Relaxed structures: HfNbTi2Si4

Hydrostatic pressure was applied to HfNbTi2Si4. The atoms and the lattice relaxed at each pressure.

HfNbTi2Si4 (Pmmm), at 2.5 GPa, relaxed in PBEsol (VASP):
{"group": "Pmmm", "cell": {"a": 3.603, "b": 4.385, "c": 7.569}, "sites": [["Hf", "1d", 0.5, 0, 0.5], ["Nb", "1e", 0, 0.5, 0], ["Si", "2q", 0, 0, 0.2409], ["Si", "2t", 0.5, 0.5, 0.2502], ["Ti", "1b", 0.5, 0, 0], ["Ti", "1g", 0, 0.5, 0.5]]}

HfNbTi2Si4 (Pmmm), at 5 GPa, relaxed in PBEsol (VASP):
{"group": "Pmmm", "cell": {"a": 3.586, "b": 4.34, "c": 7.557}, "sites": [["Hf", "1d", 0.5, 0, 0.5], ["Nb", "1e", 0, 0.5, 0], ["Si", "2q", 0, 0, 0.2412], ["Si", "2t", 0.5, 0.5, 0.2502], ["Ti", "1b", 0.5, 0, 0], ["Ti", "1g", 0, 0.5, 0.5]]}

HfNbTi2Si4 (Pmmm), at 7.5 GPa, relaxed in PBEsol (VASP):
{"group": "Pmmm", "cell": {"a": 3.569, "b": 4.299, "c": 7.549}, "sites": [["Hf", "1d", 0.5, 0, 0.5], ["Nb", "1e", 0, 0.5, 0], ["Si", "2q", 0, 0, 0.2415], ["Si", "2t", 0.5, 0.5, 0.2502], ["Ti", "1b", 0.5, 0, 0], ["Ti", "1g", 0, 0.5, 0.5]]}
